Relaxed structures: InGaSeTe

In InGaSeTe, every In atom was replaced by Hg or Tl. Each began in the structure of InGaSeTe, and the atoms and the lattice relaxed within its symmetry.

HgGaSeTe (P-6m2), relaxed in PBE+D3(BJ) (VASP):
{"group": "P-6m2", "cell": {"a": 3.693, "c": 18.309}, "sites": [["Ga", "2g", 0, 0, 0.4334], ["Hg", "2h", "1/3", "2/3", 0.0728], ["Se", "2h", "1/3", "2/3", 0.3668], ["Te", "2i", "2/3", "1/3", 0.1883]]}

TlGaSeTe (P-6m2), relaxed in PBE+D3(BJ) (VASP):
{"group": "P-6m2", "cell": {"a": 4.089, "c": 16.466}, "sites": [["Ga", "2g", 0, 0, 0.4251], ["Se", "2h", "1/3", "2/3", 0.3628], ["Te", "2i", "2/3", "1/3", 0.1855], ["Tl", "2h", "1/3", "2/3", 0.0864]]}

HgGaSeTe (P-6m2), held on the lattice of InGaSeTe, relaxed in PBE+D3(BJ) (VASP):
{"group": "P-6m2", "cell": {"a": 4.052, "c": 16.503}, "sites": [["Ga", "2g", 0, 0, 0.4247], ["Hg", "2h", "1/3", "2/3", 0.0818], ["Se", "2h", "1/3", "2/3", 0.3609], ["Te", "2i", "2/3", "1/3", 0.1848]]}
